Relaxed structures: In2PAs

The crystal structure of In2PAs was changed from P3m1 to P-4m2 or R3m. The composition was held, and the atoms and the lattice relaxed within each structure's symmetry.

In2PAs (P3m1), relaxed in PBEsol (GPAW):
{"group": "P3m1", "cell": {"a": 4.223, "c": 20.697}, "sites": [["As", "1a", 0, 0, 0.1312], ["As", "1a", 0, 0, 0.6266], ["As", "1b", "1/3", "2/3", 0.7978], ["In", "1a", 0, 0, 0.0043], ["In", "1a", 0, 0, 0.4996], ["In", "1b", "1/3", "2/3", 0.1757], ["In", "1b", "1/3", "2/3", 0.6711], ["In", "1c", "2/3", "1/3", 0.3376], ["In", "1c", "2/3", "1/3", 0.8424], ["P", "1b", "1/3", "2/3", 0.2985], ["P", "1c", "2/3", "1/3", 0.4607], ["P", "1c", "2/3", "1/3", 0.9653]]}
